Relaxed structures: CoPtPdNi

Biaxial strain was applied to CoPtPdNi in the (001) plane. Positive strain is tensile. Indices refer to the conventional cell of the ordered crystal (Pm). The atoms and the rest of the lattice relaxed, so that the only stress is the imposed one.

CoPtPdNi (Pm), -1% biaxial strain in the (001) plane, spin-polarized, relaxed in PBEsol (VASP):
{"group": "Pm", "cell": {"a": 5.268, "b": 2.633, "c": 7.758, "beta": 109.77}, "sites": [["Co", "1a", 0.2441, 0, 0.5014], ["Co", "1a", 0.4989, 0, 0.9985], ["Ni", "1a", 0.7555, 0, 0.4988], ["Ni", "1a", 0.9996, 0, 0.0012], ["Pd", "1b", 0.3764, 0.5, 0.2526], ["Pd", "1b", 0.6239, 0.5, 0.747], ["Pt", "1b", 0.1278, 0.5, 0.7529], ["Pt", "1b", 0.8739, 0.5, 0.2476]]}

CoPtPdNi (Pm), -0.5% biaxial strain in the (001) plane, spin-polarized, relaxed in PBEsol (VASP):
{"group": "Pm", "cell": {"a": 5.294, "b": 2.646, "c": 7.723, "beta": 109.97}, "sites": [["Co", "1a", 0.2436, 0, 0.5014], ["Co", "1a", 0.4989, 0, 0.9985], ["Ni", "1a", 0.756, 0, 0.4989], ["Ni", "1a", 0.9995, 0, 0.0012], ["Pd", "1b", 0.3765, 0.5, 0.2528], ["Pd", "1b", 0.6237, 0.5, 0.7468], ["Pt", "1b", 0.128, 0.5, 0.7531], ["Pt", "1b", 0.8738, 0.5, 0.2474]]}

CoPtPdNi (Pm), +0.5% biaxial strain in the (001) plane, spin-polarized, relaxed in PBEsol (VASP):
{"group": "Pm", "cell": {"a": 5.348, "b": 2.673, "c": 7.651, "beta": 110.39}, "sites": [["Co", "1a", 0.2425, 0, 0.5013], ["Co", "1a", 0.4991, 0, 0.9987], ["Ni", "1a", 0.7571, 0, 0.499], ["Ni", "1a", 0.9994, 0, 0.001], ["Pd", "1b", 0.3768, 0.5, 0.2533], ["Pd", "1b", 0.6233, 0.5, 0.7463], ["Pt", "1b", 0.1282, 0.5, 0.7535], ["Pt", "1b", 0.8736, 0.5, 0.247]]}

CoPtPdNi (Pm), +1% biaxial strain in the (001) plane, spin-polarized, relaxed in PBEsol (VASP):
{"group": "Pm", "cell": {"a": 5.374, "b": 2.686, "c": 7.615, "beta": 110.6}, "sites": [["Co", "1a", 0.2419, 0, 0.5012], ["Co", "1a", 0.4991, 0, 0.9988], ["Ni", "1a", 0.7577, 0, 0.499], ["Ni", "1a", 0.9993, 0, 0.001], ["Pd", "1b", 0.3769, 0.5, 0.2536], ["Pd", "1b", 0.6231, 0.5, 0.746], ["Pt", "1b", 0.1283, 0.5, 0.7537], ["Pt", "1b", 0.8736, 0.5, 0.2468]]}

CoPtPdNi (Pm), +1% biaxial strain in the (001) plane, other dimensions held, spin-polarized, relaxed in PBEsol (VASP):
{"group": "Pm", "cell": {"a": 5.374, "b": 2.686, "c": 7.696, "beta": 110.36}, "sites": [["Co", "1a", 0.2413, 0, 0.5013], ["Co", "1a", 0.499, 0, 0.9986], ["Ni", "1a", 0.7583, 0, 0.4989], ["Ni", "1a", 0.9993, 0, 0.0011], ["Pd", "1b", 0.377, 0.5, 0.2537], ["Pd", "1b", 0.6231, 0.5, 0.7459], ["Pt", "1b", 0.1285, 0.5, 0.7538], ["Pt", "1b", 0.8735, 0.5, 0.2467]]}
